Monoclinic Pb2MgMoO6 from first principles

Pb2MgMoO6 was modelled from Sr2MgMoO6 (I4/m) by replacing Sr by Pb, then relaxing it anew from a structure of space group P-1.

The geometry is from PBE (GPAW, 800 eV cutoff) under symmetry constraints. Single-point runs followed with the hybrid HSE06@PBE (GPAW). Values from revPBE+U (VASP; U = 3.5 eV on Mo d) follow a separate relaxation.

Computing times, on virtual CPUs of a shared server
Method | k-points | One run
PBE (GPAW) | 5×5×6 | 3.2 min on 8 CPUs
revPBE+U (VASP) | 5×5×6 | not given
LAK (VASP) | 5×5×6 | not given
HSE06@PBE (GPAW) | 3×3×4 | 9.4 min on 4 CPUs
One run is the wall time to compute the 10-atom cell from scratch, at fixed geometry with those k-points, plus any analysis of its bands, orbitals and charges, which differs between methods.

The cell relaxed into a higher symmetry, space group 12. Spin-orbit coupling is left out of the properties listed below, though the crystal holds Pb.

Property | PBE | HSE06@PBE | revPBE+U
Band gap (eV) | 1.34 | 2.72 | 1.73
Formation energy (eV/atom) | −1.783 | n/a | n/a
Volume per atom (Å³) | 12.94 | n/a | 13.31
Harmonic-mean electron mass (m_e) | 1.010 | n/a | 1.113

In PBE the gap is indirect; the valence edge is mainly O p and Pb s; the conduction edge is mainly Mo d.

At 0 K, the machine-learned potential MACE-MPA-0 finds it unstable, with imaginary vibration at the zone centre (down to 31i cm⁻¹).

The crystal is monoclinic (C2/m). Its primitive cell in JSON:
{"lattice_angstrom": [[5.6809, -0.0361, 0.0298], [-0.0377, 5.6508, -0.0091], [-2.8012, -2.8122, 4.0221]], "species": ["O", "O", "O", "O", "O", "O", "Mg", "Pb", "Pb", "Mo"], "fractional": [[0.2021, 0.2062, 0.4786], [0.7979, 0.7938, 0.5214], [0.298, 0.2372, 0.0608], [0.702, 0.7628, 0.9392], [0.7979, 0.2764, 0.004], [0.2021, 0.7236, 0.996], [0.5, 0.5, 0.0], [0.7629, 0.2506, 0.5123], [0.2371, 0.7494, 0.4877], [0.0, 0.0, 0.0]]}